Relaxed structures: Ti5TaCo6

In Ti5TaCo6, every Co atom was replaced by Ru or Pt. Each began in the structure of Ti5TaCo6, and the atoms and the lattice relaxed within its symmetry.

Ti5TaRu6 (Cmmm), relaxed in PBEsol (VASP):
{"group": "Cmmm", "cell": {"a": 4.335, "b": 12.984, "c": 6.117}, "sites": [["Ru", "4l", 0, 0.5, 0.2475], ["Ru", "8n", 0, 0.1673, 0.2485], ["Ta", "2d", 0, 0, 0.5], ["Ti", "2a", 0, 0, 0], ["Ti", "4i", 0, 0.333, 0], ["Ti", "4j", 0, 0.3318, 0.5]]}

Ti5TaPt6 (Cmmm), relaxed in PBEsol (VASP):
{"group": "Cmmm", "cell": {"a": 3.934, "b": 11.788, "c": 7.812}, "sites": [["Pt", "4l", 0, 0.5, 0.247], ["Pt", "8n", 0, 0.1672, 0.2482], ["Ta", "2d", 0, 0, 0.5], ["Ti", "2a", 0, 0, 0], ["Ti", "4i", 0, 0.3339, 0], ["Ti", "4j", 0, 0.3334, 0.5]]}

Ti5TaRu6 (Cmmm), held on the lattice of Ti5TaCo6, relaxed in r2SCAN (VASP):
{"group": "Cmmm", "cell": {"a": 4.244, "b": 12.73, "c": 6.008}, "sites": [["Ru", "4l", 0, 0.5, 0.2468], ["Ru", "8n", 0, 0.1675, 0.2481], ["Ta", "2d", 0, 0, 0.5], ["Ti", "2a", 0, 0, 0], ["Ti", "4i", 0, 0.333, 0], ["Ti", "4j", 0, 0.3319, 0.5]]}

Ti5TaRu6 (Cmmm), held on the lattice of Ti5TaCo6, relaxed in PBEsol (VASP):
{"group": "Cmmm", "cell": {"a": 4.151, "b": 12.451, "c": 5.976}, "sites": [["Ru", "4l", 0, 0.5, 0.2455], ["Ru", "8n", 0, 0.1678, 0.2473], ["Ta", "2d", 0, 0, 0.5], ["Ti", "2a", 0, 0, 0], ["Ti", "4i", 0, 0.333, 0], ["Ti", "4j", 0, 0.3318, 0.5]]}
